Relaxed structures: Rh7Ni

One point defect at a time was put into Rh7Ni: Ni vacancy; Rh vacancy (next to 2 Ni and 10 Rh). The perfect cell has 32 atoms. Its lattice was held, and the atoms relaxed.

Rh7Ni (Fm-3m), spin-polarized, relaxed in r2SCAN:
{"group": "Fm-3m", "cell": {"a": 7.552}, "sites": [["Ni", "4a", 0, 0, 0], ["Rh", "4b", 0, 0, 0.5], ["Rh", "24d", 0, 0.25, 0.25]]}

A neutral Ni vacancy in Rh7Ni (Fm-3m), 32-atom cell, spin-polarized, relaxed in r2SCAN:
{"group": "Pm-3m", "cell": {"a": 7.552}, "sites": [["Ni", "3c", 0, 0.5, 0.5], ["Rh", "1b", 0.5, 0.5, 0.5], ["Rh", "3d", 0, 0, 0.5], ["Rh", "12i", 0, 0.2488, 0.2488], ["Rh", "12j", 0.2501, 0.2501, 0.5]]}

A neutral Ni vacancy in Rh7Ni (Fm-3m), 32-atom cell, spin-polarized, relaxed in PBEsol:
{"group": "Pm-3m", "cell": {"a": 7.506}, "sites": [["Ni", "3c", 0, 0.5, 0.5], ["Rh", "1b", 0.5, 0.5, 0.5], ["Rh", "3d", 0, 0, 0.5], ["Rh", "12i", 0, 0.2487, 0.2487], ["Rh", "12j", 0.25, 0.25, 0.5]]}

A neutral Rh vacancy (next to 2 Ni and 10 Rh) in Rh7Ni (Fm-3m), 32-atom cell, spin-polarized, relaxed in r2SCAN:
{"group": "Cmmm", "cell": {"a": 10.68, "b": 10.68, "c": 7.552}, "sites": [["Ni", "4h", 0.2493, 0, 0.5], ["Ni", "4i", 0, 0.2511, 0], ["Rh", "2a", 0, 0, 0], ["Rh", "2c", 0, 0.5, 0.5], ["Rh", "2d", 0, 0, 0.5], ["Rh", "4e", 0.25, 0.25, 0], ["Rh", "4f", 0.25, 0.25, 0.5], ["Rh", "4g", 0.2482, 0.5, 0], ["Rh", "4j", 0, 0.25, 0.5], ["Rh", "16r", 0.1241, 0.3762, 0.2487], ["Rh", "16r", 0.125, 0.1249, 0.2495]]}

A neutral Rh vacancy (next to 2 Ni and 10 Rh) in Rh7Ni (Fm-3m), 32-atom cell, spin-polarized, relaxed in PBEsol:
{"group": "Cmmm", "cell": {"a": 10.616, "b": 10.616, "c": 7.506}, "sites": [["Ni", "4h", 0.2499, 0, 0.5], ["Ni", "4i", 0, 0.2518, 0], ["Rh", "2a", 0, 0, 0], ["Rh", "2c", 0, 0.5, 0.5], ["Rh", "2d", 0, 0, 0.5], ["Rh", "4e", 0.25, 0.25, 0], ["Rh", "4f", 0.25, 0.25, 0.5], ["Rh", "4g", 0.2489, 0.5, 0], ["Rh", "4j", 0, 0.25, 0.5], ["Rh", "16r", 0.1241, 0.3762, 0.2482], ["Rh", "16r", 0.1249, 0.125, 0.2494]]}
